BaMg2LaCu (P4/mmm)

BaMg2LaCu was built from BaMg2LaCo (P4/mmm) by replacing Co by Cu.

The geometry is from PBEsol (VASP, 520 eV cutoff) under symmetry constraints. Single-point runs followed with the hybrid HSE06 (VASP). Values from the machine-learned potential SevenNet-l3i5 and r2SCAN (GPAW) follow a separate relaxation.

Computing times, on virtual CPUs of a shared AMD EPYC server
Method | k-points | One run
PBEsol (VASP) | 8×8×8 | not given
r2SCAN (GPAW) | 8×8×8 | 4.7 min on 8 CPUs
HSE06 (VASP) | 6×6×6 | not given
N12-SX (VASP) | 6×6×6 | not given
SevenNet-l3i5 | n/a | under 1 s on 1 CPU
One run is the wall time to compute the 5-atom cell from scratch, at fixed geometry with those k-points, plus any analysis of its bands, orbitals and charges, which differs between methods. HSE06 (VASP) takes its exact exchange from every second k-point along each axis. N12-SX (VASP) takes its exact exchange from every second k-point along each axis.

A machine-learned potential finds that this structure, once disturbed, distorts and gains at least 57 meV per atom. HSE06 tends to make a metal's bands too wide and its moments too large, so a GGA is often nearer to measurement. The density of states is a broadened average over interpolated bands, and can be 20% or more from the value at the Fermi level itself.

The crystal is tetragonal (P4/mmm). Its primitive cell in JSON:
{"lattice_angstrom": [[5.215, 0.0, 0.0], [0.0, 5.215, 0.0], [0.0, 0.0, 5.4351]], "species": ["Mg", "Mg", "Cu", "Ba", "La"], "fractional": [[0.0, 0.5, 0.5], [0.5, 0.0, 0.5], [0.5, 0.5, 0.5], [0.0, 0.0, 0.0], [0.5, 0.5, 0.0]]}

Property | Method and value
Formation energy (eV/atom) | PBEsol gives 0.049, SevenNet-l3i5 gives 0.076, r2SCAN gives 0.027
Volume per atom (Å³) | PBEsol gives 29.56, SevenNet-l3i5 gives 30.14, r2SCAN gives 30.91
Bulk modulus (GPa) | SevenNet-l3i5 gives 27
Density of states at E_F (states/eV per atom) | PBEsol gives 1.05, HSE06 gives 0.53, r2SCAN gives 0.87

It has no band gap in PBEsol. It has none in HSE06 or N12-SX either.

At 0 K, SevenNet-l3i5 finds it unstable, with imaginary vibration at the zone centre (down to 73i cm⁻¹). In PBEsol it is unstable against its elements.